Crystal record: Ga2Sc3AlN4P2 (Cm)

Ga2Sc3AlN4P2 was derived from GaAl2N2P (Cm; itself made from AlN by substitution) by replacing 75% of the Al by Sc in an ordered pattern.

How was it computed?
r2SCAN: meta-GGA DFT (VASP), gave the structure
HSE06: hybrid DFT (VASP), at the r2SCAN geometry
PBEsol: plane-wave DFT (VASP), relaxed for itself

Computing times, on virtual CPUs of a shared Intel Xeon server
Method | k-points | One run
r2SCAN (VASP) | 7×5×7 | 3 min on 8 CPUs
PBEsol (VASP) | 7×5×7 | 5.5 min on 2 CPUs
v2-sregTM (VASP) | 7×5×7 | 2.9 min on 6 CPUs
HSE06 (VASP) | 4×3×4 | 25 min on 16 CPUs
One run is the wall time to compute the 12-atom cell from scratch, at fixed geometry with those k-points, plus any analysis of its bands, orbitals and charges, which differs between methods.

A machine-learned potential finds that this structure, once disturbed, distorts and gains at least 143 meV per atom. The formation energy's elemental references include orthorhombic P.

Where are the atoms?
data_Ga2Sc3AlN4P2
_symmetry_space_group_name_H-M 'Cm'
_symmetry_Int_Tables_number 8
_cell_length_a 19.011
_cell_length_b 3.589
_cell_length_c 5.557
_cell_angle_alpha 90
_cell_angle_beta 91.97
_cell_angle_gamma 90
loop_
_atom_site_label
_atom_site_fract_x
_atom_site_fract_y
_atom_site_fract_z
N1 0.4385 0 0.0971
N2 0.8848 0 0.6182
N3 0.7928 0 0.1269
N4 0.1077 0 0.1145
Sc1 0.4241 0 0.4754
Al1 0.7967 0 0.4691
Sc2 0.2297 0 0.0733
Sc3 0.1093 0 0.4761
P1 0.2354 0 0.5992
P2 0.543 0 0.643
Ga1 0.8901 0 0.9734
Ga2 0.5479 0 0.0537

What does the calculation predict?
Band gap (eV): r2SCAN gives 1.12, HSE06 gives 1.63, PBEsol gives 0.76
Formation energy (eV/atom): r2SCAN gives −0.962, PBEsol gives −0.842
Volume per atom (Å³): r2SCAN gives 15.79, PBEsol gives 15.53
Harmonic-mean electron mass (m_e): r2SCAN gives 0.467, PBEsol gives 0.464

In r2SCAN the gap is indirect; the valence edge is mainly P p and Sc d.

What is known of its stability?
At 0 K, the machine-learned potential PET-OMAD-S finds it unstable, with imaginary vibration at the zone centre (down to 50i cm⁻¹).